Relaxed structures: Ta2TiSiC4

Biaxial strain was applied to Ta2TiSiC4 in the (10-10) plane. Positive strain is tensile. Indices refer to the conventional cell of the ordered crystal (P3m1). The atoms and the rest of the lattice relaxed, so that the only stress is the imposed one.

Ta2TiSiC4 (P3m1), relaxed in N12 (VASP):
{"group": "P3m1", "cell": {"a": 3.278, "c": 10.671}, "sites": [["C", "1a", 0, 0, 0.0034], ["C", "1a", 0, 0, 0.4859], ["C", "1b", "1/3", "2/3", 0.2677], ["C", "1c", "2/3", "1/3", 0.7397], ["Si", "1b", "1/3", "2/3", 0.4443], ["Ta", "1a", 0, 0, 0.1956], ["Ta", "1c", "2/3", "1/3", 0.9307], ["Ti", "1a", 0, 0, 0.6847]]}

Ta2TiSiC4 (P3m1), relaxed in AM05 (VASP):
{"group": "P3m1", "cell": {"a": 3.316, "c": 10.647}, "sites": [["C", "1a", 0, 0, 0.0013], ["C", "1a", 0, 0, 0.4861], ["C", "1b", "1/3", "2/3", 0.2653], ["C", "1c", "2/3", "1/3", 0.7401], ["Si", "1b", "1/3", "2/3", 0.444], ["Ta", "1a", 0, 0, 0.1958], ["Ta", "1c", "2/3", "1/3", 0.9326], ["Ti", "1a", 0, 0, 0.6869]]}

Ta2TiSiC4 (P3m1), relaxed in r2SCAN+SOC (our DFT code):
{"group": "P3m1", "cell": {"a": 3.322, "c": 10.771}, "sites": [["C", "1a", 0, 0, 0.0015], ["C", "1a", 0, 0, 0.4871], ["C", "1b", "1/3", "2/3", 0.2657], ["C", "1c", "2/3", "1/3", 0.7419], ["Si", "1b", "1/3", "2/3", 0.4421], ["Ta", "1a", 0, 0, 0.1944], ["Ta", "1c", "2/3", "1/3", 0.9334], ["Ti", "1a", 0, 0, 0.686]]}

Ta2TiSiC4 (P3m1), -2% biaxial strain in the (10-10) plane, relaxed in r2SCAN (our DFT code):
{"group": "Cm", "cell": {"a": 5.871, "b": 3.258, "c": 10.552, "beta": 90.55}, "sites": [["C", "2a", 0.1706, 0.5, 0.26], ["C", "2a", 0.3288, 0, 0.7348], ["C", "2a", 0.4979, 0.5, 0.9999], ["C", "2a", 0.4986, 0.5, 0.5141], ["Si", "2a", 0.3317, 0, 0.5569], ["Ta", "2a", 0.0018, 0, 0.8038], ["Ta", "2a", 0.1711, 0.5, 0.0657], ["Ti", "2a", 0.4995, 0.5, 0.3128]]}

Ta2TiSiC4 (P3m1), -2% biaxial strain in the (10-10) plane, relaxed in PBEsol (our DFT code):
{"group": "Cm", "cell": {"a": 5.866, "b": 3.25, "c": 10.449, "beta": 90.53}, "sites": [["C", "2a", 0.171, 0.5, 0.2616], ["C", "2a", 0.3284, 0, 0.7352], ["C", "2a", 0.4972, 0.5, 0], ["C", "2a", 0.4997, 0.5, 0.5154], ["Si", "2a", 0.3318, 0, 0.5549], ["Ta", "2a", 0.0016, 0, 0.8024], ["Ta", "2a", 0.1708, 0.5, 0.0665], ["Ti", "2a", 0.4996, 0.5, 0.3121]]}

Ta2TiSiC4 (P3m1), -2% biaxial strain in the (10-10) plane, relaxed in N12 (VASP):
{"group": "Cm", "cell": {"a": 5.798, "b": 3.212, "c": 10.459, "beta": 90.65}, "sites": [["C", "2a", 0.1708, 0.5, 0.2622], ["C", "2a", 0.3289, 0, 0.733], ["C", "2a", 0.4966, 0.5, 0.998], ["C", "2a", 0.4994, 0.5, 0.5155], ["Si", "2a", 0.3316, 0, 0.5545], ["Ta", "2a", 0.0026, 0, 0.8025], ["Ta", "2a", 0.1708, 0.5, 0.0682], ["Ti", "2a", 0.4994, 0.5, 0.3141]]}

Ta2TiSiC4 (P3m1), -2% biaxial strain in the (10-10) plane, relaxed in HSE06 (our DFT code):
{"group": "Cm", "cell": {"a": 5.864, "b": 3.254, "c": 10.498, "beta": 90.73}, "sites": [["C", "2a", 0.1701, 0.5, 0.2611], ["C", "2a", 0.3297, 0, 0.7349], ["C", "2a", 0.4974, 0.5, 0.5131], ["C", "2a", 0.498, 0.5, 0.0009], ["Si", "2a", 0.3308, 0, 0.5563], ["Ta", "2a", 0.0035, 0, 0.8041], ["Ta", "2a", 0.1715, 0.5, 0.0653], ["Ti", "2a", 0.499, 0.5, 0.3123]]}

Ta2TiSiC4 (P3m1), -1% biaxial strain in the (10-10) plane, relaxed in r2SCAN (our DFT code):
{"group": "Cm", "cell": {"a": 5.813, "b": 3.291, "c": 10.66, "beta": 90.3}, "sites": [["C", "2a", 0.1687, 0.5, 0.2591], ["C", "2a", 0.3311, 0, 0.7345], ["C", "2a", 0.4989, 0.5, 0.5135], ["C", "2a", 0.4992, 0.5, 0.9992], ["Si", "2a", 0.3322, 0, 0.5574], ["Ta", "2a", 0.001, 0, 0.8046], ["Ta", "2a", 0.1691, 0.5, 0.0662], ["Ti", "2a", 0.4997, 0.5, 0.3135]]}

Ta2TiSiC4 (P3m1), -1% biaxial strain in the (10-10) plane, relaxed in PBEsol (our DFT code):
{"group": "Cm", "cell": {"a": 5.804, "b": 3.283, "c": 10.556, "beta": 90.29}, "sites": [["C", "2a", 0.1688, 0.5, 0.2607], ["C", "2a", 0.3309, 0, 0.7349], ["C", "2a", 0.4987, 0.5, 0.9993], ["C", "2a", 0.4996, 0.5, 0.5145], ["Si", "2a", 0.3324, 0, 0.5555], ["Ta", "2a", 0.0009, 0, 0.8034], ["Ta", "2a", 0.1689, 0.5, 0.067], ["Ti", "2a", 0.4998, 0.5, 0.3127]]}

Ta2TiSiC4 (P3m1), -1% biaxial strain in the (10-10) plane, relaxed in N12 (VASP):
{"group": "Cm", "cell": {"a": 5.737, "b": 3.245, "c": 10.565, "beta": 90.35}, "sites": [["C", "2a", 0.1689, 0.5, 0.2613], ["C", "2a", 0.3311, 0, 0.7326], ["C", "2a", 0.4985, 0.5, 0.9973], ["C", "2a", 0.4992, 0.5, 0.5147], ["Si", "2a", 0.3321, 0, 0.5551], ["Ta", "2a", 0.0013, 0, 0.8035], ["Ta", "2a", 0.169, 0.5, 0.0688], ["Ti", "2a", 0.4998, 0.5, 0.3148]]}

Ta2TiSiC4 (P3m1), -1% biaxial strain in the (10-10) plane, relaxed in HSE06 (our DFT code):
{"group": "Cm", "cell": {"a": 5.809, "b": 3.287, "c": 10.605, "beta": 90.54}, "sites": [["C", "2a", 0.1683, 0.5, 0.2602], ["C", "2a", 0.3322, 0, 0.7347], ["C", "2a", 0.4971, 0.5, 0.5124], ["C", "2a", 0.4992, 0.5, 0.0003], ["Si", "2a", 0.331, 0, 0.5569], ["Ta", "2a", 0.0031, 0, 0.805], ["Ta", "2a", 0.1699, 0.5, 0.0656], ["Ti", "2a", 0.4991, 0.5, 0.313]]}

Ta2TiSiC4 (P3m1), +1% biaxial strain in the (10-10) plane, relaxed in r2SCAN (our DFT code):
{"group": "Cm", "cell": {"a": 5.704, "b": 3.357, "c": 10.875, "beta": 90.3}, "sites": [["C", "2a", 0.1644, 0.5, 0.7342], ["C", "2a", 0.3354, 0, 0.2574], ["C", "2a", 0.4985, 0.5, 0.5126], ["C", "2a", 0.4996, 0.5, 0.9979], ["Si", "2a", 0.1652, 0.5, 0.5585], ["Ta", "2a", 0.001, 0, 0.8061], ["Ta", "2a", 0.3361, 0, 0.0669], ["Ti", "2a", 0.4998, 0.5, 0.3145]]}

Ta2TiSiC4 (P3m1), +1% biaxial strain in the (10-10) plane, relaxed in PBEsol (our DFT code):
{"group": "Cm", "cell": {"a": 5.685, "b": 3.349, "c": 10.769, "beta": 90.32}, "sites": [["C", "2a", 0.0009, 0, 0.002], ["C", "2a", 0.0011, 0, 0.4868], ["C", "2a", 0.1643, 0.5, 0.7411], ["C", "2a", 0.3358, 0, 0.2656], ["Si", "2a", 0.3348, 0, 0.4433], ["Ta", "2a", 0.1639, 0.5, 0.9321], ["Ta", "2a", 0.499, 0.5, 0.1948], ["Ti", "2a", 0.0001, 0, 0.6862]]}

Ta2TiSiC4 (P3m1), +1% biaxial strain in the (10-10) plane, relaxed in N12 (VASP):
{"group": "Cm", "cell": {"a": 5.62, "b": 3.31, "c": 10.779, "beta": 90.37}, "sites": [["C", "2a", 0.1644, 0.5, 0.7322], ["C", "2a", 0.3359, 0, 0.2594], ["C", "2a", 0.4984, 0.5, 0.5135], ["C", "2a", 0.4991, 0.5, 0.9959], ["Si", "2a", 0.1648, 0.5, 0.5564], ["Ta", "2a", 0.0013, 0, 0.8053], ["Ta", "2a", 0.3361, 0, 0.0696], ["Ti", "2a", 0.0001, 0, 0.3158]]}

Ta2TiSiC4 (P3m1), +1% biaxial strain in the (10-10) plane, relaxed in HSE06 (our DFT code):
{"group": "Cm", "cell": {"a": 5.697, "b": 3.354, "c": 10.82, "beta": 90.4}, "sites": [["C", "2a", 0.1648, 0.5, 0.7343], ["C", "2a", 0.3353, 0, 0.2585], ["C", "2a", 0.4976, 0.5, 0.5115], ["C", "2a", 0.4997, 0.5, 0.999], ["Si", "2a", 0.1645, 0.5, 0.5579], ["Ta", "2a", 0.0019, 0, 0.8066], ["Ta", "2a", 0.3365, 0, 0.0662], ["Ti", "2a", 0.4996, 0.5, 0.3141]]}

Ta2TiSiC4 (P3m1), +2% biaxial strain in the (10-10) plane, relaxed in r2SCAN (our DFT code):
{"group": "Cm", "cell": {"a": 5.654, "b": 3.391, "c": 10.983, "beta": 90.56}, "sites": [["C", "2a", 0.1624, 0.5, 0.7342], ["C", "2a", 0.3374, 0, 0.2565], ["C", "2a", 0.4972, 0.5, 0.5122], ["C", "2a", 0.4991, 0.5, 0.9973], ["Si", "2a", 0.1639, 0.5, 0.5589], ["Ta", "2a", 0.0018, 0, 0.8068], ["Ta", "2a", 0.3386, 0, 0.0671], ["Ti", "2a", 0.4996, 0.5, 0.3148]]}

Ta2TiSiC4 (P3m1), +2% biaxial strain in the (10-10) plane, relaxed in PBEsol (our DFT code):
{"group": "Cm", "cell": {"a": 5.629, "b": 3.382, "c": 10.876, "beta": 90.63}, "sites": [["C", "2a", 0.1618, 0.5, 0.7344], ["C", "2a", 0.3381, 0, 0.258], ["C", "2a", 0.4976, 0.5, 0.5126], ["C", "2a", 0.4985, 0.5, 0.9974], ["Si", "2a", 0.1636, 0.5, 0.5572], ["Ta", "2a", 0.0019, 0, 0.806], ["Ta", "2a", 0.3388, 0, 0.0682], ["Ti", "2a", 0.4998, 0.5, 0.3142]]}

Ta2TiSiC4 (P3m1), +2% biaxial strain in the (10-10) plane, relaxed in N12 (VASP):
{"group": "Cm", "cell": {"a": 5.568, "b": 3.343, "c": 10.886, "beta": 90.71}, "sites": [["C", "2a", 0.0017, 0, 0.0046], ["C", "2a", 0.0026, 0, 0.4868], ["C", "2a", 0.1622, 0.5, 0.7418], ["C", "2a", 0.3378, 0, 0.2676], ["Si", "2a", 0.3366, 0, 0.4428], ["Ta", "2a", 0.1613, 0.5, 0.9304], ["Ta", "2a", 0.4976, 0.5, 0.1939], ["Ti", "2a", 0.0003, 0, 0.6841]]}

Ta2TiSiC4 (P3m1), +2% biaxial strain in the (10-10) plane, relaxed in AM05 (VASP):
{"group": "Cm", "cell": {"a": 5.628, "b": 3.383, "c": 10.859, "beta": 90.68}, "sites": [["C", "2a", 0.1617, 0.5, 0.7344], ["C", "2a", 0.3383, 0, 0.2581], ["C", "2a", 0.4972, 0.5, 0.5127], ["C", "2a", 0.4986, 0.5, 0.9976], ["Si", "2a", 0.1632, 0.5, 0.5572], ["Ta", "2a", 0.002, 0, 0.806], ["Ta", "2a", 0.3392, 0, 0.0681], ["Ti", "2a", 0.4999, 0.5, 0.314]]}

Ta2TiSiC4 (P3m1), +2% biaxial strain in the (10-10) plane, relaxed in r2SCAN+SOC (our DFT code):
{"group": "Cm", "cell": {"a": 5.65, "b": 3.389, "c": 10.986, "beta": 90.6}, "sites": [["C", "2a", 0.0007, 0, 0.0026], ["C", "2a", 0.0034, 0, 0.4879], ["C", "2a", 0.1624, 0.5, 0.7435], ["C", "2a", 0.3376, 0, 0.2658], ["Si", "2a", 0.3365, 0, 0.4411], ["Ta", "2a", 0.1611, 0.5, 0.9329], ["Ta", "2a", 0.498, 0.5, 0.193], ["Ti", "2a", 0.0003, 0, 0.6852]]}

Ta2TiSiC4 (P3m1), +2% biaxial strain in the (10-10) plane, relaxed in HSE06 (our DFT code):
{"group": "Cm", "cell": {"a": 5.645, "b": 3.387, "c": 10.927, "beta": 90.66}, "sites": [["C", "2a", 0.1625, 0.5, 0.7342], ["C", "2a", 0.3375, 0, 0.2577], ["C", "2a", 0.4963, 0.5, 0.5111], ["C", "2a", 0.4991, 0.5, 0.9983], ["Si", "2a", 0.1631, 0.5, 0.5584], ["Ta", "2a", 0.0026, 0, 0.8072], ["Ta", "2a", 0.3392, 0, 0.0666], ["Ti", "2a", 0.4996, 0.5, 0.3145]]}

Ta2TiSiC4 (P3m1), +2% biaxial strain in the (10-10) plane, other dimensions held, relaxed in r2SCAN (our DFT code):
{"group": "Cm", "cell": {"a": 5.757, "b": 3.391, "c": 10.983, "beta": 90.0}, "sites": [["C", "2a", 0.1645, 0.5, 0.2646], ["C", "2a", 0.3352, 0, 0.7439], ["C", "2a", 0.4992, 0.5, 0.4878], ["C", "2a", 0.4997, 0.5, 0.0017], ["Si", "2a", 0.1659, 0.5, 0.4405], ["Ta", "2a", 0.0003, 0, 0.1932], ["Ta", "2a", 0.3356, 0, 0.9338], ["Ti", "2a", 0.4996, 0.5, 0.6865]]}

Ta2TiSiC4 (P3m1), +2% biaxial strain in the (10-10) plane, other dimensions held, relaxed in PBEsol (our DFT code):
{"group": "Cm", "cell": {"a": 5.743, "b": 3.382, "c": 10.876, "beta": 90.0}, "sites": [["C", "2a", 0.1642, 0.5, 0.2642], ["C", "2a", 0.3355, 0, 0.7426], ["C", "2a", 0.4995, 0.5, 0.4873], ["C", "2a", 0.4996, 0.5, 0.0015], ["Si", "2a", 0.1657, 0.5, 0.4421], ["Ta", "2a", 0.0001, 0, 0.194], ["Ta", "2a", 0.3357, 0, 0.9329], ["Ti", "2a", 0.4997, 0.5, 0.6874]]}

Ta2TiSiC4 (P3m1), +2% biaxial strain in the (10-10) plane, other dimensions held, relaxed in N12 (VASP):
{"group": "Cm", "cell": {"a": 5.677, "b": 3.343, "c": 10.885, "beta": 90.0}, "sites": [["C", "2a", 0.1644, 0.5, 0.2662], ["C", "2a", 0.3354, 0, 0.7423], ["C", "2a", 0.4995, 0.5, 0.0037], ["C", "2a", 0.4995, 0.5, 0.4866], ["Si", "2a", 0.1658, 0.5, 0.4421], ["Ta", "2a", 0.0003, 0, 0.194], ["Ta", "2a", 0.3356, 0, 0.9314], ["Ti", "2a", 0.4995, 0.5, 0.6856]]}

Ta2TiSiC4 (P3m1), +2% biaxial strain in the (10-10) plane, other dimensions held, relaxed in HSE06 (our DFT code):
{"group": "Cm", "cell": {"a": 5.751, "b": 3.387, "c": 10.927, "beta": 90.0}, "sites": [["C", "2a", 0, 0, 0.0005], ["C", "2a", 0.1649, 0.5, 0.2646], ["C", "2a", 0.335, 0, 0.7428], ["C", "2a", 0.4986, 0.5, 0.4889], ["Si", "2a", 0.1653, 0.5, 0.4411], ["Ta", "2a", 0.0009, 0, 0.1927], ["Ta", "2a", 0.336, 0, 0.9345], ["Ti", "2a", 0.4993, 0.5, 0.6869]]}
